KLi2LaCl6 (R3)

KLi2LaCl6 was built from KNa2LaI6 (R3) by replacing Na by Li, then replacing I by Cl.

How was it computed?
VASP relaxed the cell in HSE06, with PBE PAW potentials (Li_sv, Cl, K_sv, La), a 520 eV cutoff, Gaussian smearing of 0.02 eV, 25% exact exchange screened at 0.2 1/Å, and energies, forces and stresses corrected to twice the k-points along each axis by r2SCAN's change. That geometry also served for MGGAC (VASP). A copy was also relaxed with r2SCAN (VASP).

Computing times, on virtual CPUs of a shared Intel Xeon server
Method | k-points | One run
HSE06 (VASP) | 3×3×3 | 5.2 min on 12 CPUs
r2SCAN (VASP) | 4×4×4 | 2.9 min on 2 CPUs
MGGAC (VASP) | 4×4×4 | 4.9 min on 1 CPU
sX-LDA (VASP) | 2×2×2 | 5.1 min on 2 CPUs
One run is the wall time to compute the 10-atom cell from scratch, at fixed geometry with those k-points, plus any analysis of its bands, orbitals and charges, which differs between methods. Semilocal runs correct the energies, forces and stresses of HSE06 (VASP) for a coarse k-mesh, and a single run's time leaves them out.

A machine-learned potential finds that this structure, once disturbed, distorts and gains at least 9 meV per atom. MGGAC is a meta-GGA whose exchange comes from a model hole and depends on the kinetic energy density alone. The HSE06 k-mesh is coarse, which can put its gap about 0.05 eV off.

Where are the atoms?
The crystal is trigonal (R3). Its primitive cell in JSON:
{"lattice_angstrom": [[3.4866, 2.013, 6.1644], [-3.4866, 2.013, 6.1644], [0.0, -4.0259, 6.1644]], "species": ["Li", "Li", "K", "Cl", "Cl", "Cl", "Cl", "Cl", "Cl", "La"], "fractional": [[0.7945, 0.7945, 0.7945], [0.2917, 0.2917, 0.2917], [0.0165, 0.0165, 0.0165], [0.5545, 0.9291, 0.1876], [0.9291, 0.1876, 0.5545], [0.1876, 0.5545, 0.9291], [0.4792, 0.0706, 0.6354], [0.0706, 0.6354, 0.4792], [0.6354, 0.4792, 0.0706], [0.4993, 0.4993, 0.4993]]}

What does the calculation predict?
Method | Band gap (eV) | Formation energy (eV/atom) | Volume per atom (Å³)
HSE06 | 6.69 | −2.197 | 25.96
r2SCAN | 4.90 | −2.346 | 24.83
MGGAC | 5.40 | n/a | n/a

In HSE06 the gap is nearly direct. The machine-learned potential MACE-MPA-0 has no result, as it relaxes the crystal to another structure.